Trigonal In2PAs from first principles

This crystal was derived from Al2PAs (P-3m1; itself made from AlAs by substitution) by replacing Al by In.

How was it computed?
Structure relaxed by r2SCAN in the program VASP. Also run on that structure: the hybrid HSE06 (VASP). Relaxed separately: PBEsol (VASP).

Computing times, on virtual CPUs of a shared Intel Xeon server
Method | k-points | One run
r2SCAN (VASP) | 10×10×1 | not given
r2SCAN (GPAW) | 10×10×1 | 3.6 min on 8 CPUs
PBEsol (VASP) | 10×10×1 | not given
TPSS (VASP) | 10×10×1 | not given
HSE12s (VASP) | 10×10×1 | not given
HSE06 (VASP) | 10×10×1 | not given
One run is the wall time to compute the 16-atom cell from scratch, at fixed geometry with those k-points, plus any analysis of its bands, orbitals and charges, which differs between methods. HSE06 (VASP) takes its exact exchange from every second k-point along each axis.

The formation energy's elemental references include orthorhombic P. HSE06 tends to make a metal's bands too wide and its moments too large, so a GGA is often nearer to measurement. The density of states is a broadened average over interpolated bands, and can be 20% or more from the value at the Fermi level itself.

What does the calculation predict?
Formation energy (eV/atom): r2SCAN gives −0.061, PBEsol gives 0.016
Volume per atom (Å³): r2SCAN gives 22.18, PBEsol gives 21.82
Density of states within 0.4 eV of E_F (states/eV per atom): r2SCAN gives 0.33, HSE06 gives 0.26, PBEsol gives 0.40

It has no band gap in r2SCAN, and the states at the Fermi level are mainly As p and P p. It has none in HSE12s or HSE06 either. The tight-binding model GFN1-xTB disagrees on the volume per atom, giving 19.78 Å³.

What has been measured?
A sample of this composition has been made, with a cell that fits F-43m (quoted by Kekelidze et al., 2022).

What is known of its stability?
At 0 K, the machine-learned potential PET-OMat-S finds no imaginary vibration in a supercell of 64 atoms.

Where are the atoms?
The crystal is trigonal (P-3m1). Its primitive cell in POSCAR format:
In2PAs
1.0
3.9254 0 0
-1.9627 3.3995 0
0 0 26.5978
In P As
8 4 4
Direct
0 0 0.1207
0 0 0
0 0 0.3712
0 0 0.2419
0 0 0.6288
0 0 0.5
0 0 0.8793
0 0 0.7581
0.6667 0.3333 0.1836
0.3333 0.6667 0.0612
0.6667 0.3333 0.9388
0.3333 0.6667 0.8164
0.6667 0.3333 0.4361
0.3333 0.6667 0.3085
0.6667 0.3333 0.6915
0.3333 0.6667 0.5639